Crystal record: V5AgC2 (Immm)

V5AgC2 was modelled from V5AuC2 (Immm) by replacing Au by Ag.

Structure relaxed by r2SCAN in a DFT program. Relaxed separately: the hybrid HSE06, PBEsol and the machine-learned potential PET-MAD-S 1.6.

Computing times, on virtual CPUs of a shared AMD EPYC server
Method | k-points | One run
r2SCAN | 11×11×11 | 1.7 min on 1 CPU
PBEsol | 11×11×11 | 79 s on 1 CPU
r2SCAN+SOC | 11×11×11 | 2.8 min on 2 CPUs
HSE06 | 9×9×9 | 70 s on 8 CPUs
PET-MAD-S 1.6 | n/a | under 1 s on 1 CPU
One run is the wall time to compute the 8-atom cell from scratch, at fixed geometry with those k-points, plus any analysis of its bands, orbitals and charges, which differs between methods.

The formation energy's elemental references include diamond-cubic C. HSE06 tends to make a metal's bands too wide and its moments too large, so a GGA is often nearer to measurement. The density of states is a broadened average over interpolated bands, and can be 20% or more from the value at the Fermi level itself.

The crystal is orthorhombic (Immm). Its primitive cell in extended XYZ format, in Å:
8
Lattice="-3.1297 0 0 0 5.4396 0 1.5648 -2.7198 -5.5029" pbc="T T T"
C -1.565 2.72 -3.365
C 0 0 -2.138
V 0 0 0
V -1.565 4.149 -1.723
V 0 -1.429 -3.78
V -1.565 1.291 -1.723
V 0 1.429 -3.78
Ag 0 2.72 0

Property | Method and value
Formation energy (eV/atom) | r2SCAN gives −0.277, HSE06 gives −0.313, PBEsol gives −0.256, PET-MAD-S 1.6 gives −0.281
Volume per atom (Å³) | r2SCAN gives 11.71, HSE06 gives 11.56, PBEsol gives 11.47, PET-MAD-S 1.6 gives 11.66
Bulk modulus (GPa) | PET-MAD-S 1.6 gives 211
Density of states at E_F (states/eV per atom) | r2SCAN gives 0.57, HSE06 gives 0.33, PBEsol gives 0.69
Highest phonon at Γ (cm⁻¹) | PBEsol gives 684, PET-MAD-S 1.6 gives 667

It has no band gap in r2SCAN, and the states at the Fermi level are mainly V d. It has none in HSE06 either.

At 0 K, PBEsol finds no imaginary vibration at the zone centre.